Computed properties of AlGa5SbBi5 (Pmm2)

This crystal was built from Ga6SbBi5 (Pmm2; itself made from GaBi by substitution) by replacing 16.7% of the Ga by Al in an ordered pattern.

r2SCAN: meta-GGA DFT (VASP), gave the structure
PBEsol: plane-wave DFT (VASP), relaxed for itself
PET-OMAD-S: machine-learned potential, relaxed for itself

Computing times, on virtual CPUs of a shared Intel Xeon server
Method | k-points | One run
r2SCAN (VASP) | 7×2×5 | not given
r2SCAN (GPAW) | 7×2×5 | 5 min on 8 CPUs
PBEsol (VASP) | 7×2×5 | not given
PET-OMAD-S | n/a | under 1 s on 1 CPU
One run is the wall time to compute the 12-atom cell from scratch, at fixed geometry with those k-points, plus any analysis of its bands, orbitals and charges, which differs between methods.

The density of states is a broadened average over interpolated bands, and can be 20% or more from the value at the Fermi level itself.

data_AlGa5SbBi5
_symmetry_space_group_name_H-M 'Pmm2'
_symmetry_Int_Tables_number 25
_cell_length_a 4.474
_cell_length_b 13.439
_cell_length_c 6.291
_cell_angle_alpha 90
_cell_angle_beta 90
_cell_angle_gamma 90
loop_
_atom_site_label
_atom_site_fract_x
_atom_site_fract_y
_atom_site_fract_z
Al1 0 0.5 0.2486
Ga1 0 0.1612 0.2469
Ga2 0.5 0 0.7598
Ga3 0.5 0.3317 0.7485
Sb1 0 0 0.9987
Bi1 0 0.3305 0.0008
Bi2 0.5 0.5 0.5011
Bi3 0.5 0.1641 0.4997

At 0 K, PET-OMAD-S finds no imaginary vibration in a supercell of 48 atoms. Its r2SCAN energy of mixing from Ga6SbBi5 and Al6SbBi5 in the Pmm2 structure is +3 meV/atom.

Property | r2SCAN | PBEsol | PET-OMAD-S
Formation energy (eV/atom) | −0.047 | 0.041 | 0.040
Volume per atom (Å³) | 31.52 | 31.24 | 31.18
Bulk modulus (GPa) | n/a | n/a | 41
Density of states within 0.4 eV of E_F (states/eV per atom) | 0.06 | 0.09 | n/a

It has no band gap in r2SCAN.